Relaxed structures: SiSn

The amount of Al in SiSn was varied, by putting it in place of one Si atom (site 5 of 7) in cells of 42 and 14 atoms. In each cell the atoms and the lattice relaxed.

SiSn (R3m), relaxed in PBEsol (VASP):
{"group": "R3m", "cell": {"a": 4.236, "c": 72.763}, "sites": [["Si", "3a", 0, 0, 0.1904], ["Si", "3a", 0, 0, 0.2858], ["Si", "3a", 0, 0, 0.4287], ["Si", "3a", 0, 0, 0.5715], ["Si", "3a", 0, 0, 0.7142], ["Si", "3a", 0, 0, 0.8095], ["Si", "3a", 0, 0, 0], ["Sn", "3a", 0, 0, 0.1547], ["Sn", "3a", 0, 0, 0.2501], ["Sn", "3a", 0, 0, 0.3928], ["Sn", "3a", 0, 0, 0.5356], ["Sn", "3a", 0, 0, 0.6785], ["Sn", "3a", 0, 0, 0.7739], ["Sn", "3a", 0, 0, 0.9643]]}

SiSn (R3m), relaxed in SCAN (VASP):
{"group": "R3m", "cell": {"a": 4.244, "c": 72.945}, "sites": [["Si", "3a", 0, 0, 0.1904], ["Si", "3a", 0, 0, 0.2858], ["Si", "3a", 0, 0, 0.4286], ["Si", "3a", 0, 0, 0.5716], ["Si", "3a", 0, 0, 0.714], ["Si", "3a", 0, 0, 0.8096], ["Si", "3a", 0, 0, 0], ["Sn", "3a", 0, 0, 0.1548], ["Sn", "3a", 0, 0, 0.2502], ["Sn", "3a", 0, 0, 0.3926], ["Sn", "3a", 0, 0, 0.5358], ["Sn", "3a", 0, 0, 0.6784], ["Sn", "3a", 0, 0, 0.7739], ["Sn", "3a", 0, 0, 0.9643]]}

SiSn (R3m), relaxed in PBE+D3 (CP2K):
{"group": "R3m", "cell": {"a": 4.283, "c": 73.613}, "sites": [["Si", "3a", 0, 0, 0], ["Si", "3a", 0, 0, 0.1905], ["Si", "3a", 0, 0, 0.2859], ["Si", "3a", 0, 0, 0.4285], ["Si", "3a", 0, 0, 0.5713], ["Si", "3a", 0, 0, 0.7142], ["Si", "3a", 0, 0, 0.8096], ["Sn", "3a", 0, 0, 0.0357], ["Sn", "3a", 0, 0, 0.2261], ["Sn", "3a", 0, 0, 0.3215], ["Sn", "3a", 0, 0, 0.4644], ["Sn", "3a", 0, 0, 0.6072], ["Sn", "3a", 0, 0, 0.7499], ["Sn", "3a", 0, 0, 0.8453]]}

Al substituting for Si (site 5 of 7) in SiSn (R3m), 4.76% Al, relaxed in PBEsol (VASP):
42
Lattice="6.3544 3.6681 0.0001 -6.3549 3.669 -0.0002 -2.1177 1.2226 24.3321" pbc="T T T"
Sn -4.238 4.892 0.839
Sn -2.119 1.223 0.881
Sn -0.001 4.892 0.881
Si -2.118 1.223 3.492
Al -4.237 4.892 3.475
Si 0 4.891 3.492
Sn -0.032 2.464 4.354
Sn -2.087 6.133 4.354
Sn 2.118 6.078 4.354
Si -0.021 2.458 6.961
Si -2.098 6.126 6.961
Si 2.118 6.09 6.961
Sn -4.237 4.892 7.793
Sn -2.119 1.223 7.854
Sn -0.001 4.892 7.854
Si -2.118 1.223 10.445
Si -4.237 4.892 10.4
Si 0 4.891 10.445
Sn -6.348 3.672 11.296
Sn -2.126 3.673 11.296
Sn 2.119 3.661 11.296
Si -6.352 3.669 13.889
Si -2.121 3.67 13.889
Si 2.12 3.666 13.889
Sn -0.002 2.446 14.762
Sn -2.117 6.115 14.771
Sn 2.118 6.113 14.771
Si -4.236 2.445 17.379
Si 0 2.446 17.367
Si -2.117 6.114 17.379
Sn -6.353 3.673 18.258
Sn -2.114 3.666 18.258
Sn 2.116 3.665 18.258
Si -6.353 3.677 20.846
Si -2.11 3.664 20.846
Si 2.112 3.663 20.846
Sn -4.224 4.884 21.727
Sn 0.001 4.903 21.727
Sn 4.227 4.884 21.727
Si -2.118 1.223 24.317
Si -4.237 4.892 24.317
Si 0 4.891 24.317

Al substituting for Si (site 5 of 7) in SiSn (R3m), 4.76% Al, relaxed in SCAN (VASP):
42
Lattice="6.3638 3.6741 -0.0003 -6.3639 3.6742 0.0006 -2.123 1.2257 24.3819" pbc="T T T"
Sn -4.242 4.899 0.839
Sn -2.123 1.226 0.891
Sn -0.002 4.9 0.891
Al -4.231 4.892 3.473
Si 0.013 4.893 3.505
Si 4.254 4.891 3.504
Sn -0.015 2.458 4.357
Sn -2.081 6.131 4.357
Sn 2.135 6.085 4.356
Si -0.021 2.462 6.967
Si -2.098 6.135 6.967
Si 2.122 6.098 6.967
Sn -4.242 4.899 7.798
Sn -2.121 1.225 7.869
Sn 0 4.899 7.869
Si -4.242 4.899 10.409
Si -0.001 4.902 10.466
Si 4.239 4.899 10.465
Sn -6.356 3.683 11.314
Sn -2.13 3.679 11.314
Sn 2.118 3.663 11.313
Si -6.362 3.675 13.915
Si -2.128 3.678 13.914
Si 2.122 3.672 13.914
Sn -0.005 2.452 14.794
Sn -2.121 6.125 14.807
Sn 2.12 6.122 14.806
Si -0.006 2.453 17.408
Si -2.125 6.129 17.421
Si 2.115 6.124 17.42
Sn -6.368 3.681 18.301
Sn -2.126 3.677 18.295
Sn 2.113 3.675 18.301
Si -6.372 3.689 20.893
Si -2.122 3.674 20.887
Si 2.105 3.674 20.892
Sn -4.237 4.895 21.78
Sn -0.011 4.918 21.778
Sn 4.221 4.898 21.778
Si -2.125 1.227 24.374
Si -4.244 4.9 24.375
Si -0.004 4.901 24.374

Al substituting for Si (site 5 of 7) in SiSn (R3m), 4.76% Al, relaxed in PBE+D3 (CP2K):
42
Lattice="6.4253 3.7099 0 -6.4251 3.7095 0 -2.1416 1.2365 24.6091" pbc="T T T"
Sn -2.142 1.237 0.89
Sn -4.284 4.946 0.854
Sn 0 4.946 0.89
Si -2.142 1.237 3.531
Al -4.284 4.946 3.51
Si 0 4.946 3.531
Sn -0.025 2.488 4.399
Sn -2.117 6.197 4.398
Sn 2.142 6.154 4.398
Si -0.02 2.485 7.039
Si -2.122 6.194 7.039
Si 2.142 6.16 7.039
Sn -2.142 1.237 7.941
Sn -4.284 4.946 7.887
Sn 0 4.947 7.941
Si -4.284 4.946 10.523
Si -2.142 1.237 10.561
Si 0 4.946 10.561
Sn -6.419 3.712 11.424
Sn -2.148 3.713 11.424
Sn 2.142 3.703 11.424
Si -6.423 3.71 14.046
Si -2.144 3.711 14.046
Si 2.143 3.708 14.046
Sn -0.001 2.474 14.932
Sn -2.141 6.183 14.939
Sn 2.142 6.182 14.939
Si -4.283 2.472 17.578
Si 0 2.473 17.567
Si -2.141 6.183 17.578
Sn -6.425 3.713 18.469
Sn -2.138 3.708 18.469
Sn 2.139 3.708 18.469
Si -6.424 3.716 21.085
Si -2.135 3.706 21.085
Si 2.136 3.705 21.085
Sn -4.273 4.94 21.976
Sn 4.274 4.94 21.976
Sn 0.001 4.958 21.976
Si -2.14 1.237 24.594
Si -4.285 4.947 24.594
Si 0 4.944 24.594
